Relaxed structures: MgNiSi

Films of MgNiSi with (010) faces were cut to different thicknesses. Each has the bulk's composition, and bare surfaces. Indices refer to the conventional cell of the ordered crystal (Pnma). The in-plane lattice was held at the bulk's, and all atoms relaxed.

MgNiSi (Pnma), relaxed in PBEsol:
{"group": "Pnma", "cell": {"a": 6.336, "b": 3.952, "c": 6.698}, "sites": [["Mg", "4c", 0.0046, 0.25, 0.8153], ["Ni", "4c", 0.1539, 0.75, 0.5573], ["Si", "4c", 0.2034, 0.25, 0.3818]]}

MgNiSi (Pnma), relaxed in r2SCAN+rVV10:
{"group": "Pnma", "cell": {"a": 6.337, "b": 3.943, "c": 6.708}, "sites": [["Mg", "4c", 0.0044, 0.25, 0.8145], ["Ni", "4c", 0.1533, 0.75, 0.5574], ["Si", "4c", 0.2041, 0.25, 0.382]]}

The (010) surface of MgNiSi (Pnma), 4.0 Å film, relaxed in r2SCAN:
12
Lattice="6.7203 0 0 0 6.3563 0 0 0 14.9759" pbc="T T F"
Mg 5.739 0.049 6.435
Si 2.169 1.063 6.447
Mg 4.342 3.227 6.435
Si 1.191 4.241 6.447
Ni 0.38 2.185 6.936
Ni 2.98 5.363 6.936
Ni 3.74 0.993 8.04
Ni 6.34 4.171 8.04
Si 5.529 2.115 8.529
Mg 2.378 3.129 8.541
Si 4.551 5.293 8.529
Mg 0.982 6.307 8.541

The (010) surface of MgNiSi (Pnma), 4.0 Å film, relaxed in PBEsol:
12
Lattice="6.6982 0 0 0 6.3363 0 0 0 14.9759" pbc="T T F"
Mg 5.707 0.03 6.428
Si 2.17 1.063 6.412
Mg 4.34 3.198 6.428
Si 1.179 4.231 6.412
Ni 0.37 2.177 6.93
Ni 2.979 5.345 6.93
Ni 3.719 0.991 8.046
Ni 6.328 4.16 8.046
Mg 2.358 3.138 8.548
Mg 0.991 6.306 8.548
Si 5.519 2.105 8.564
Si 4.528 5.273 8.564

The (010) surface of MgNiSi (Pnma), 4.0 Å film, relaxed in r2SCAN+rVV10:
12
Lattice="6.7063 0 0 0 6.3387 0 0 0 14.9759" pbc="T T F"
Mg 5.723 0.041 6.43
Si 2.163 1.059 6.436
Mg 4.336 3.21 6.43
Si 1.19 4.229 6.436
Ni 0.373 2.178 6.934
Ni 2.98 5.348 6.934
Ni 3.726 0.991 8.042
Ni 6.333 4.16 8.042
Si 5.516 2.11 8.54
Mg 2.37 3.129 8.546
Si 4.543 5.279 8.54
Mg 0.983 6.298 8.546

The (010) surface of MgNiSi (Pnma), 5.9 Å film, relaxed in r2SCAN:
18
Lattice="6.7203 0 0 0 6.3563 0 0 0 16.9517" pbc="T T F"
Mg 5.305 0.259 6.274
Mg 4.776 3.437 6.274
Si 2.343 1.121 6.482
Si 1.017 4.3 6.482
Ni 0.39 2.177 6.825
Ni 2.97 5.355 6.825
Ni 3.57 0.873 8.476
Si 5.606 1.901 8.476
Mg 2.438 3.167 8.476
Ni 6.511 4.051 8.476
Si 4.475 5.079 8.476
Mg 0.922 6.345 8.476
Ni 0.39 2.177 10.127
Ni 2.97 5.355 10.127
Si 2.343 1.121 10.47
Si 1.017 4.3 10.47
Mg 5.305 0.259 10.678
Mg 4.776 3.437 10.678

The (010) surface of MgNiSi (Pnma), 5.9 Å film, relaxed in PBEsol:
18
Lattice="6.6982 0 0 0 6.3363 0 0 0 16.9517" pbc="T T F"
Mg 5.343 0.217 6.271
Mg 4.704 3.385 6.271
Si 2.352 1.141 6.472
Si 0.997 4.309 6.472
Ni 0.387 2.177 6.831
Ni 2.962 5.345 6.831
Mg 0.932 0.003 8.476
Ni 3.556 0.875 8.476
Si 5.578 1.9 8.476
Mg 2.417 3.171 8.476
Ni 6.491 4.043 8.476
Si 4.47 5.068 8.476
Ni 0.387 2.177 10.121
Ni 2.962 5.345 10.121
Si 2.352 1.141 10.479
Si 0.997 4.309 10.479
Mg 5.343 0.217 10.681
Mg 4.704 3.385 10.681

The (010) surface of MgNiSi (Pnma), 5.9 Å film, relaxed in r2SCAN+rVV10:
18
Lattice="6.7063 0 0 0 6.3387 0 0 0 16.9517" pbc="T T F"
Mg 5.313 0.24 6.273
Mg 4.746 3.41 6.273
Si 2.346 1.128 6.479
Si 1.007 4.297 6.479
Ni 0.39 2.174 6.83
Ni 2.963 5.344 6.83
Ni 3.563 0.875 8.476
Si 5.593 1.895 8.476
Mg 2.426 3.164 8.476
Ni 6.497 4.044 8.476
Si 4.466 5.065 8.476
Mg 0.927 6.334 8.476
Ni 0.39 2.174 10.121
Ni 2.963 5.344 10.121
Si 2.346 1.128 10.473
Si 1.007 4.297 10.473
Mg 5.313 0.24 10.679
Mg 4.746 3.41 10.679

The (010) surface of MgNiSi (Pnma), 7.9 Å film, relaxed in r2SCAN:
24
Lattice="6.7203 0 0 0 6.3563 0 0 0 18.9276" pbc="T T F"
Mg 5.396 0.161 6.353
Si 2.472 1.208 6.444
Mg 4.684 3.339 6.353
Si 0.888 4.386 6.444
Ni 0.44 2.217 6.778
Ni 2.92 5.395 6.778
Mg 1.11 0.02 8.423
Mg 2.25 3.199 8.423
Ni 3.659 0.937 8.513
Si 5.783 1.886 8.479
Ni 6.421 4.115 8.513
Si 4.298 5.064 8.479
Si 2.423 1.292 10.449
Ni 0.299 2.241 10.415
Si 0.937 4.47 10.449
Ni 3.061 5.419 10.415
Mg 4.471 3.158 10.504
Mg 5.61 6.336 10.504
Ni 3.8 0.961 12.149
Ni 6.28 4.139 12.149
Si 5.832 1.971 12.483
Si 4.248 5.149 12.483
Mg 2.036 3.017 12.575
Mg 1.324 6.195 12.575

The (010) surface of MgNiSi (Pnma), 7.9 Å film, relaxed in PBEsol:
24
Lattice="6.6982 0 0 0 6.3363 0 0 0 18.9276" pbc="T T F"
Mg 5.385 0.175 6.318
Mg 4.663 3.343 6.318
Si 2.472 1.218 6.44
Si 0.877 4.386 6.44
Ni 0.432 2.215 6.785
Ni 2.917 5.383 6.785
Mg 1.089 0.029 8.414
Mg 2.26 3.197 8.414
Ni 3.633 0.93 8.528
Si 5.733 1.887 8.476
Ni 6.414 4.098 8.528
Si 4.314 5.055 8.476
Ni 0.284 2.239 10.4
Ni 3.065 5.407 10.4
Si 2.384 1.282 10.452
Mg 4.438 3.139 10.513
Si 0.965 4.45 10.452
Mg 5.609 6.307 10.513
Ni 3.781 0.954 12.142
Ni 6.266 4.122 12.142
Si 5.821 1.95 12.487
Si 4.226 5.118 12.487
Mg 2.035 2.993 12.609
Mg 1.314 6.162 12.609

The (010) surface of MgNiSi (Pnma), 7.9 Å film, relaxed in r2SCAN+rVV10:
24
Lattice="6.7063 0 0 0 6.3387 0 0 0 18.9276" pbc="T T F"
Mg 5.373 0.179 6.332
Mg 4.687 3.349 6.332
Si 2.471 1.212 6.446
Si 0.883 4.381 6.446
Ni 0.437 2.214 6.786
Ni 2.917 5.383 6.786
Mg 1.098 0.026 8.42
Mg 2.255 3.196 8.42
Ni 3.644 0.932 8.525
Si 5.755 1.883 8.476
Ni 6.416 4.101 8.525
Si 4.305 5.052 8.476
Ni 0.291 2.238 10.403
Ni 3.063 5.407 10.403
Si 2.402 1.287 10.451
Mg 4.451 3.143 10.508
Si 0.952 4.456 10.451
Mg 5.608 6.312 10.508
Ni 3.79 0.955 12.142
Ni 6.27 4.125 12.142
Si 5.824 1.957 12.481
Si 4.236 5.127 12.481
Mg 2.019 2.99 12.596
Mg 1.334 6.159 12.596

The (010) surface of MgNiSi (Pnma), 9.9 Å film, relaxed in r2SCAN:
30
Lattice="6.7203 0 0 0 6.3563 0 0 0 20.9034" pbc="T T F"
Mg 5.453 0.112 6.378
Si 2.431 1.211 6.444
Mg 4.628 3.29 6.378
Si 0.929 4.389 6.444
Ni 0.434 2.234 6.76
Ni 2.926 5.412 6.76
Ni 3.682 0.941 8.486
Si 5.825 1.878 8.48
Mg 2.216 3.176 8.477
Ni 6.399 4.119 8.486
Si 4.255 5.056 8.48
Mg 1.145 6.354 8.477
Mg 5.468 0.03 10.452
Si 2.548 1.276 10.452
Ni 0.365 2.182 10.452
Mg 4.613 3.208 10.452
Si 0.812 4.454 10.452
Ni 2.995 5.36 10.452
Ni 3.682 0.941 12.418
Si 5.825 1.878 12.424
Mg 2.216 3.176 12.427
Ni 6.399 4.119 12.418
Si 4.255 5.056 12.424
Mg 1.145 6.354 12.427
Ni 0.434 2.234 14.144
Ni 2.926 5.412 14.144
Mg 5.453 0.112 14.525
Si 2.431 1.211 14.46
Mg 4.628 3.29 14.525
Si 0.929 4.389 14.46

The (010) surface of MgNiSi (Pnma), 9.9 Å film, relaxed in PBEsol:
30
Lattice="6.6982 0 0 0 6.3363 0 0 0 20.9034" pbc="T T F"
Mg 5.446 0.113 6.356
Si 2.424 1.211 6.437
Mg 4.601 3.281 6.356
Si 0.925 4.379 6.437
Ni 0.426 2.224 6.762
Ni 2.923 5.392 6.762
Mg 1.131 0.001 8.473
Ni 3.661 0.933 8.487
Si 5.788 1.874 8.479
Mg 2.218 3.169 8.473
Ni 6.386 4.101 8.487
Si 4.26 5.042 8.479
Mg 5.463 0.027 10.452
Si 2.528 1.27 10.452
Ni 0.353 2.174 10.452
Mg 4.585 3.196 10.452
Si 0.821 4.438 10.452
Ni 2.996 5.342 10.452
Mg 1.131 0.001 12.431
Ni 3.661 0.933 12.416
Si 5.788 1.874 12.425
Mg 2.218 3.169 12.431
Ni 6.386 4.101 12.416
Si 4.26 5.042 12.425
Ni 0.426 2.224 14.142
Ni 2.923 5.392 14.142
Mg 5.446 0.113 14.547
Si 2.424 1.211 14.466
Mg 4.601 3.281 14.547
Si 0.925 4.379 14.466

The (010) surface of MgNiSi (Pnma), 9.9 Å film, relaxed in r2SCAN+rVV10:
30
Lattice="6.7063 0 0 0 6.3387 0 0 0 20.9034" pbc="T T F"
Mg 5.432 0.12 6.365
Si 2.43 1.209 6.444
Mg 4.627 3.289 6.365
Si 0.923 4.378 6.444
Ni 0.432 2.225 6.767
Ni 2.921 5.394 6.767
Mg 1.137 0 8.474
Ni 3.67 0.935 8.493
Si 5.805 1.871 8.481
Mg 2.216 3.169 8.474
Ni 6.39 4.104 8.493
Si 4.255 5.04 8.481
Mg 5.462 0.025 10.452
Si 2.535 1.272 10.452
Ni 0.359 2.176 10.452
Mg 4.597 3.194 10.452
Si 0.819 4.441 10.452
Ni 2.994 5.345 10.452
Mg 1.137 0 12.429
Ni 3.67 0.935 12.41
Si 5.805 1.871 12.422
Mg 2.216 3.169 12.429
Ni 6.39 4.104 12.41
Si 4.255 5.04 12.422
Ni 0.432 2.225 14.137
Ni 2.921 5.394 14.137
Mg 5.432 0.12 14.538
Si 2.43 1.209 14.459
Mg 4.627 3.289 14.538
Si 0.923 4.378 14.459
